Computed properties of BaCa2SrNb2O9 (P-3m1)

BaCa2SrNb2O9 was built from Ba3SrNb2O9 (P-3m1) by replacing 66.7% of the Ba by Ca in an ordered pattern.

We optimised the atoms and lattice with plane-wave r2SCAN, keeping the symmetry. We then ran the hybrid DD-RSH-CAM on the result. For comparison we relaxed it with the hybrid HSE06 and PBEsol.

Computing times, on virtual CPUs of a shared AMD EPYC server
Method | k-points | One run
r2SCAN | 5×5×4 | 36 s on 1 CPU
PBEsol | 5×5×4 | 29 s on 1 CPU
r2SCAN+D3(BJ) | 5×5×4 | 27 s on 1 CPU
DD-RSH-CAM | 3×3×2 | 73 s on 1 CPU
HSE06 | 3×3×2 | 48 s on 1 CPU
One run is the wall time to compute the 15-atom cell from scratch, at fixed geometry with those k-points, plus any analysis of its bands, orbitals and charges, which differs between methods. One run of DD-RSH-CAM leaves out the run for its permittivity. Semilocal runs correct the energies, forces and stresses of HSE06 for a coarse k-mesh, and a single run's time leaves them out.

A machine-learned potential finds that this structure, once disturbed, distorts and gains at least 73 meV per atom. DD-RSH-CAM is a range-separated dielectric-dependent hybrid on PBE, with full exact exchange at short range and a share 1/ε∞ at long range. Its range is here the published mean, and isn't fitted. By the cell's electronic permittivity in r2SCAN, 1/ε∞ is 27.2%. The HSE06 k-mesh is coarse, which can put its gap about 0.05 eV off.

{"space_group": "P-3m1 (No. 164)", "abc_angstrom": [5.794, 5.794, 8.108], "angles": [90, 90, 120], "sites": [["O", "3e", 0, 0.5, 0], ["O", "6i", 0.3385, 0.1692, 0.2843], ["Sr", "1b", 0, 0, 0.5], ["Nb", "2d", 0.6667, 0.3333, 0.1801], ["Ba", "1a", 0, 0, 0], ["Ca", "2d", 0.3333, 0.6667, 0.207]]}

Sr has 6 O at 2.44 Å; Ca has 3 O at 2.37 Å; Nb has 6 O at 1.85 to 2.22 Å.

Band gap (eV): r2SCAN gives 3.61, HSE06 gives 4.64, PBEsol gives 3.14, DD-RSH-CAM gives 6.16
Formation energy (eV/atom): r2SCAN gives −3.081, HSE06 gives −2.907, PBEsol gives −2.902
Volume per atom (Å³): r2SCAN gives 15.71, HSE06 gives 15.63, PBEsol gives 15.45
Harmonic-mean electron mass (m_e): r2SCAN gives 0.827, HSE06 gives 0.744, PBEsol gives 0.798
Mean electronic permittivity: r2SCAN gives 3.68, PBEsol gives 4.00

In r2SCAN the gap is nearly direct; the valence edge is mainly O p.

At 0 K, r2SCAN finds it unstable, with imaginary vibration at the zone centre (down to 206i cm⁻¹).